Monoclinic Rb2LaBiTe2S2 from first principles

This crystal was derived from Cs2LaBiSe4 (P2/m) by replacing Se by Te, then replacing Cs by Rb, then replacing 50% of the Te by S in an ordered pattern.

Method
We optimised the atoms and lattice with plane-wave r2SCAN in our DFT code, keeping the symmetry. For comparison we relaxed it with the hybrid HSE06 (VASP) and PBEsol (our DFT code).

Computing times, on virtual CPUs of a shared AMD EPYC server
Method | k-points | One run
r2SCAN (our DFT code) | 4×6×3 | 61 s on 1 CPU
PBEsol (our DFT code) | 4×6×3 | 41 s on 1 CPU
r2SCAN+SOC (our DFT code) | 4×6×3 | 68 s on 2 CPUs
HSE06 (VASP) | 2×4×2 | not given
CAM-B3LYP (our DFT code) | 2×4×2 | 86 s on 1 CPU
One run is the wall time to compute the 8-atom cell from scratch, at fixed geometry with those k-points, plus any analysis of its bands, orbitals and charges, which differs between methods. Semilocal runs correct the energies, forces and stresses of HSE06 (VASP) and CAM-B3LYP (our DFT code) for a coarse k-mesh, and a single run's time leaves them out.

Spin-orbit coupling is left out of the properties listed below, though the crystal holds Bi and Te. The formation energy's elemental references include the S8 molecule. The HSE06 k-mesh is coarse, which can put its gap about 0.05 eV off.

Structure
{"space_group": "P2/m (No. 10)", "abc_angstrom": [7.751, 4.449, 8.72], "angles": [90, 108.4, 90], "sites": [["S", "2m", 0.2325, 0, 0.675], ["Te", "2n", 0.2664, 0.5, 0.2809], ["Rb", "1a", 0, 0, 0], ["Rb", "1e", 0.5, 0.5, 0], ["La", "1f", 0, 0.5, 0.5], ["Bi", "1g", 0.5, 0, 0.5]]}

Properties
Property | Method and value
Band gap (eV) | r2SCAN gives 2.26, HSE06 gives 2.52, PBEsol gives 1.93
Formation energy (eV/atom) | r2SCAN gives −1.363, HSE06 gives −1.273, PBEsol gives −1.155
Volume per atom (Å³) | r2SCAN gives 35.67, HSE06 gives 35.49, PBEsol gives 34.39
Bulk modulus (GPa) | PBEsol gives 31

In r2SCAN the gap is nearly direct; the valence edge is mainly Te p. CAM-B3LYP typically makes a semiconductor's gap 2.5 eV too wide. The hybrid CAM-B3LYP in our DFT code disagrees on the band gap, giving 4.82 eV. BLYP in the program VASP disagrees on the volume per atom, giving 38.43 Å³.

Stability
At 0 K, r2SCAN finds it unstable, with imaginary vibration at the zone centre (down to 29i cm⁻¹).